Relaxed structures: WO3

In WO3, a fraction x of the W atoms was replaced by Mo. Every composition used one cell of 8 atoms with 2 of these sites, and the atoms and the lattice relaxed.

WO3 (P4/nmm), relaxed in PBEsol (SIESTA):
{"group": "P4/nmm", "origin": 2, "cell": {"a": 5.338, "c": 3.923}, "sites": [["O", "2c", 0.25, 0.25, 0.5125], ["O", "4d", 0, 0, 0], ["W", "2c", 0.25, 0.25, 0.0609]]}

MoWO6 (P4mm), relaxed in PBE (VASP):
{"group": "P4mm", "cell": {"a": 5.331, "c": 4.063}, "sites": [["Mo", "1b", 0.5, 0.5, 0.9228], ["O", "1a", 0, 0, 0.5051], ["O", "1b", 0.5, 0.5, 0.5009], ["O", "4d", 0.2508, 0.2508, 0.9999], ["W", "1a", 0, 0, 0.0715]]}

MoO3 (P4/nmm), unstable to distortion according to a learned potential, relaxed in PBE (VASP):
{"group": "P4/nmm", "origin": 2, "cell": {"a": 5.286, "c": 4.222}, "sites": [["Mo", "2c", 0.25, 0.25, 0.0865], ["O", "2c", 0.25, 0.25, 0.4909], ["O", "4d", 0, 0, 0]]}
